Relaxed structures: TaWS4

Superlattices of TaWS4 and TaWSe4 were built with (0001) interfaces. Each has n planes of S and then n of Se, and n was varied. Each stands free: its atoms and lattice relaxed, so the two kinds of layer share one in-plane lattice. The two pure crystals are given unstrained, in the same structure.

TaWSe2S2 (P-6m2), 2 + 2 superlattice, relaxed in rev-vdW-DF2 (VASP):
{"group": "P-6m2", "cell": {"a": 3.31, "c": 12.592}, "sites": [["S", "2i", "2/3", "1/3", 0.1248], ["Se", "2g", 0, 0, 0.3663], ["Ta", "1a", 0, 0, 0], ["W", "1f", "2/3", "1/3", 0.5]]}

TaWSe2S2 (P3m1), 4 + 4 superlattice, relaxed in rev-vdW-DF2 (VASP):
{"group": "P3m1", "cell": {"a": 3.307, "c": 25.272}, "sites": [["S", "1a", 0, 0, 0.6938], ["S", "1a", 0, 0, 0.815], ["S", "1c", "2/3", "1/3", 0.0584], ["S", "1c", "2/3", "1/3", 0.9339], ["Se", "1a", 0, 0, 0.179], ["Se", "1a", 0, 0, 0.3123], ["Se", "1c", "2/3", "1/3", 0.4352], ["Se", "1c", "2/3", "1/3", 0.5724], ["Ta", "1a", 0, 0, 0.5038], ["Ta", "1a", 0, 0, 0.9961], ["W", "1c", "2/3", "1/3", 0.2457], ["W", "1c", "2/3", "1/3", 0.7544]]}
